Crystal record: Na3LiSe4 (Amm2)

Na3LiSe4 was modelled from LiO (P42/mnm) by replacing 75% of the Li by Na in an ordered pattern, then replacing O by Se.

HSE06: hybrid DFT (VASP), gave the structure
r2SCAN: meta-GGA DFT (VASP), relaxed for itself
PBEsol: plane-wave DFT (VASP), relaxed for itself

Computing times, on virtual CPUs of a shared Intel Xeon server
Method | k-points | One run
HSE06 (VASP) | 4×3×3 | 5.1 min on 6 CPUs
PBEsol (VASP) | 6×4×4 | 92 s on 1 CPU
r2SCAN (VASP) | 6×4×4 | 3.4 min on 1 CPU
HSE12s (VASP) | 4×3×3 | 2 min on 16 CPUs
One run is the wall time to compute the 8-atom cell from scratch, at fixed geometry with those k-points, plus any analysis of its bands, orbitals and charges, which differs between methods. Semilocal runs correct the energies, forces and stresses of HSE06 (VASP) and HSE12s (VASP) for a coarse k-mesh, and a single run's time leaves them out.

A machine-learned potential finds that this structure, once disturbed, distorts and gains at least 37 meV per atom. The HSE06 k-mesh is coarse, which can put its gap about 0.05 eV off.

Property | Method and value
Band gap (eV) | HSE06 gives 2.33, r2SCAN gives 1.60, PBEsol gives 1.15
Formation energy (eV/atom) | HSE06 gives −0.865, r2SCAN gives −0.908, PBEsol gives −0.714
Volume per atom (Å³) | HSE06 gives 29.65, r2SCAN gives 28.18, PBEsol gives 27.49
Harmonic-mean hole mass (m_e) | r2SCAN gives 1.99
Highest TO phonon at Γ (cm⁻¹) | PBEsol gives 362

In HSE06 the gap is indirect; the valence edge is mainly Se p. r2SCAN+D4 in the program VASP has no result, as its relaxation didn't settle in 14 steps. The machine-learned potential SevenNet-0 has no result, as it relaxes the crystal to another structure.

At 0 K, PBEsol finds it unstable, with imaginary vibration at the zone centre (down to 48i cm⁻¹).

The crystal is orthorhombic (Amm2). Its primitive cell in fractional coordinates:
a, b, c = 5.235, 6.739, 6.739 Å; α, β, γ = 94.04°, 90°, 90°
Na 0 0.237 0.7802
Na 0 0.7802 0.237
Na 0.5 0.2695 0.2695
Li 0.5 0.7318 0.7318
Se 0 0.3808 0.3808
Se 0 0.6427 0.6427
Se 0.5 0.8575 0.1005
Se 0.5 0.1005 0.8575

Na has 4 Se at 2.81 to 2.95 Å; Li has 4 Se at 2.57 to 2.74 Å.